Relaxed structures: NiMn

Biaxial strain was applied to NiMn in the (0001) plane. Positive strain is tensile. Indices refer to the conventional cell of the ordered crystal (R-3m). On the cubic axes of the simpler crystal in which Ni and Mn aren't told apart, (0001) is of the type {111}. The atoms and the rest of the lattice relaxed, so that the only stress is the imposed one.

NiMn (R-3m), -3% biaxial strain in the (0001) plane, relaxed in LDA (VASP):
{"group": "R-3m", "cell": {"a": 2.328, "c": 12.245}, "sites": [["Mn", "3a", 0, 0, 0], ["Ni", "3b", 0, 0, 0.5]]}

NiMn (R-3m), -1.5% biaxial strain in the (0001) plane, relaxed in LDA (VASP):
{"group": "R-3m", "cell": {"a": 2.364, "c": 12.139}, "sites": [["Mn", "3a", 0, 0, 0], ["Ni", "3b", 0, 0, 0.5]]}

NiMn (R-3m), +1.5% biaxial strain in the (0001) plane, relaxed in LDA (VASP):
{"group": "R-3m", "cell": {"a": 2.436, "c": 11.946}, "sites": [["Mn", "3a", 0, 0, 0], ["Ni", "3b", 0, 0, 0.5]]}

NiMn (R-3m), +3% biaxial strain in the (0001) plane, relaxed in LDA (VASP):
{"group": "R-3m", "cell": {"a": 2.472, "c": 11.852}, "sites": [["Mn", "3a", 0, 0, 0], ["Ni", "3b", 0, 0, 0.5]]}

NiMn (R-3m), +3% biaxial strain in the (0001) plane, other dimensions held, relaxed in LDA (VASP):
{"group": "R-3m", "cell": {"a": 2.472, "c": 12.04}, "sites": [["Mn", "3a", 0, 0, 0], ["Ni", "3b", 0, 0, 0.5]]}
